Relaxed structures: SrTiO3

In strained SrTiO3, one Sr atom in 6 was replaced by Y, La or Bi. All runs used one cell of 30 atoms, in which the atoms and the lattice normal to the strained plane relaxed.

SrTiO3 (P4/mmm), under +1% of biaxial strain in the (001) plane, relaxed in PBE (VASP):
{"group": "P4/mmm", "cell": {"a": 3.981, "c": 3.917}, "sites": [["O", "1c", 0.5, 0.5, 0], ["O", "2e", 0, 0.5, 0.5], ["Sr", "1a", 0, 0, 0], ["Ti", "1d", 0.5, 0.5, 0.5]]}

Y substituting for Sr in SrTiO3 (P4/mmm), under +1% of biaxial strain in the (001) plane, 1 in 6, relaxed in PBE (VASP):
{"group": "C2/m", "cell": {"a": 11.099, "b": 7.961, "c": 8.705, "beta": 106.96}, "sites": [["O", "4f", 0.25, 0.25, 0.5], ["O", "4h", 0, 0.2227, 0.5], ["O", "4i", 0.0702, 0.5, 0.3458], ["O", "4i", 0.0903, 0, 0.2977], ["O", "4i", 0.2321, 0, 0.0262], ["O", "8j", 0.0744, 0.2415, 0.8507], ["O", "8j", 0.1785, 0.2844, 0.1747], ["Sr", "2b", 0, 0.5, 0], ["Sr", "4i", 0.1613, 0, 0.6666], ["Sr", "4i", 0.1674, 0.5, 0.6624], ["Ti", "4e", 0.25, 0.25, 0], ["Ti", "8j", 0.0856, 0.2523, 0.3311], ["Y", "2a", 0, 0, 0]]}

La substituting for Sr in SrTiO3 (P4/mmm), under +1% of biaxial strain in the (001) plane, 1 in 6, relaxed in PBE (VASP):
{"group": "C2/m", "cell": {"a": 11.176, "b": 7.961, "c": 8.789, "beta": 107.64}, "sites": [["La", "2a", 0, 0, 0], ["O", "4f", 0.25, 0.25, 0.5], ["O", "4h", 0, 0.2446, 0.5], ["O", "4i", 0.0801, 0.5, 0.3328], ["O", "4i", 0.0849, 0, 0.326], ["O", "4i", 0.2492, 0, 0.0052], ["O", "8j", 0.0816, 0.2415, 0.8376], ["O", "8j", 0.1659, 0.2498, 0.1651], ["Sr", "2b", 0, 0.5, 0], ["Sr", "4i", 0.166, 0, 0.6656], ["Sr", "4i", 0.1668, 0.5, 0.665], ["Ti", "4e", 0.25, 0.25, 0], ["Ti", "8j", 0.0839, 0.2504, 0.3343]]}

Bi substituting for Sr in SrTiO3 (P4/mmm), under +1% of biaxial strain in the (001) plane, 1 in 6, relaxed in PBE (VASP):
{"group": "C2/m", "cell": {"a": 11.133, "b": 7.961, "c": 8.743, "beta": 107.26}, "sites": [["Bi", "2a", 0, 0, 0], ["O", "4f", 0.25, 0.25, 0.5], ["O", "4h", 0, 0.2253, 0.5], ["O", "4i", 0.0732, 0.5, 0.348], ["O", "4i", 0.0899, 0, 0.3057], ["O", "4i", 0.2348, 0, 0.0213], ["O", "8j", 0.0778, 0.248, 0.844], ["O", "8j", 0.1753, 0.281, 0.1726], ["Sr", "2b", 0, 0.5, 0], ["Sr", "4i", 0.162, 0, 0.6672], ["Sr", "4i", 0.1673, 0.5, 0.6646], ["Ti", "4e", 0.25, 0.25, 0], ["Ti", "8j", 0.0858, 0.2534, 0.3333]]}
